YTlSTe (R3m)

YTlSTe was modelled from YInSTe (R3m) by replacing In by Tl.

How was it computed?
The geometry is from r2SCAN (our DFT code, 500 eV cutoff) under symmetry constraints. Values from the hybrid HSE06 (our DFT code) follow a separate relaxation.

Computing times, on virtual CPUs of a shared AMD EPYC server
Method | k-points | One run
r2SCAN (our DFT code) | 8×8×8 | 58 s on 1 CPU
rSCAN (GPAW) | 8×8×8 | not given
rMGGAC (VASP) | 8×8×8 | not given
HSE06 (our DFT code) | 4×4×4 | 55 s on 1 CPU
N12-SX (VASP) | 4×4×4 | not given
One run is the wall time to compute the 4-atom cell from scratch, at fixed geometry with those k-points, plus any analysis of its bands, orbitals and charges, which differs between methods. Semilocal runs correct the energies, forces and stresses of HSE06 (our DFT code) and N12-SX (VASP) for a coarse k-mesh, and a single run's time leaves them out.

Spin-orbit coupling is left out of the properties listed below, though the crystal holds Te and Tl. The formation energy's elemental references include the S8 molecule. For the thermal conductivity, force constants were fitted to randomly displaced supercells, with k-meshes of their own, for the phonons' Boltzmann equation with three-phonon, four-phonon and isotope scattering. The crystal is perfect, ordered and at its 0 K volume, and conduction and scattering by electrons are left out. With r2SCAN or PBEsol, half of about 90 measured crystals came within a fifth and nine in ten within a factor of 2, not counting the softest and most anharmonic, for which no value is given. Heat that tunnels between modes is added, by Wigner's formula. A random alloy can conduct several times less than an ordered one, and tens of times less if its masses differ widely. A learned potential lacks long-range dipole forces, and is typically 10 to 25% from DFT. The HSE06 k-mesh is coarse, which can put its gap about 0.05 eV off.

What does the calculation predict?
Method | Band gap (eV) | Formation energy (eV/atom) | Volume per atom (Å³) | Mean lattice thermal conductivity at 300 K (W/(m K))
r2SCAN | 1.52 | −1.475 | 30.86 | 1.32
HSE06 | 1.85 | −1.433 | 31.03 | n/a

In r2SCAN the gap is indirect; the valence edge is mainly Te p, S p and Tl s. Local-orbital LDA in the program CP2K disagrees on the band gap, giving 0.76 eV. PBEsol in our DFT code disagrees on the band gap, giving 0.91 eV.

What is known of its stability?
At 0 K, r2SCAN finds no imaginary vibration at the zone centre.

Where are the atoms?
data_YTlSTe
_symmetry_space_group_name_H-M 'R3m'
_symmetry_Int_Tables_number 160
_cell_length_a 4.221
_cell_length_b 4.221
_cell_length_c 23.999
_cell_angle_alpha 90
_cell_angle_beta 90
_cell_angle_gamma 120
loop_
_atom_site_label
_atom_site_fract_x
_atom_site_fract_y
_atom_site_fract_z
S1 0 0 0.3844
Y1 0 0 0.9992
Tl1 0 0 0.1594
Te1 0 0 0.5845